Hexagonal BaSrAu6Ga4 from first principles

This crystal was modelled from SrAg3Ga2 (P6/mmm) by replacing Ag by Au, then replacing 50% of the Sr by Ba in an ordered pattern.

r2SCAN: meta-GGA DFT (VASP), gave the structure
HSE06: hybrid DFT (VASP), at the r2SCAN geometry
PBEsol: plane-wave DFT (Quantum ESPRESSO), relaxed for itself

Computing times, on virtual CPUs of a shared Intel Xeon server
Method | k-points | One run
r2SCAN (VASP) | 6×6×4 | not given
r2SCAN (GPAW) | 6×6×4 | 3.1 min on 8 CPUs
PBEsol (Quantum ESPRESSO) | 6×6×4 | not given
r2SCAN+D4 (VASP) | 6×6×4 | not given
TM (VASP) | 6×6×4 | not given
HSE06 (VASP) | 6×6×4 | not given
One run is the wall time to compute the 12-atom cell from scratch, at fixed geometry with those k-points, plus any analysis of its bands, orbitals and charges, which differs between methods. HSE06 (VASP) takes its exact exchange from every second k-point along each axis.

HSE06 tends to make a metal's bands too wide and its moments too large, so a GGA is often nearer to measurement. The density of states is a broadened average over interpolated bands, and can be 20% or more from the value at the Fermi level itself.

Property | Method and value
Formation energy (eV/atom) | r2SCAN gives −0.491, PBEsol gives −0.474
Volume per atom (Å³) | r2SCAN gives 21.14, PBEsol gives 20.52
Density of states within 0.4 eV of E_F (states/eV per atom) | r2SCAN gives 0.44, HSE06 gives 0.39, PBEsol gives 0.44

It has no band gap in r2SCAN. It has none in HSE06 either. With 8×8×5 k-points in place of 6×6×4, r2SCAN gives a density of states within 0.4 eV of E_F of 0.40 states/eV per atom.

At 0 K, the machine-learned potential PET-OMat-S finds no imaginary vibration in a supercell of 48 atoms. Its r2SCAN energy of mixing from SrAu3Ga2 and BaAu3Ga2 in the P6/mmm structure is +6 meV/atom.

data_BaSrAu6Ga4
_symmetry_space_group_name_H-M 'P6/mmm'
_symmetry_Int_Tables_number 191
_cell_length_a 5.977
_cell_length_b 5.977
_cell_length_c 8.202
_cell_angle_alpha 90
_cell_angle_beta 90
_cell_angle_gamma 120
loop_
_atom_site_label
_atom_site_fract_x
_atom_site_fract_y
_atom_site_fract_z
Ga1 0.3333 0.6667 0
Ga2 0.3333 0.6667 0.5
Ba1 0 0 0
Sr1 0 0 0.5
Au1 0 0.5 0.2526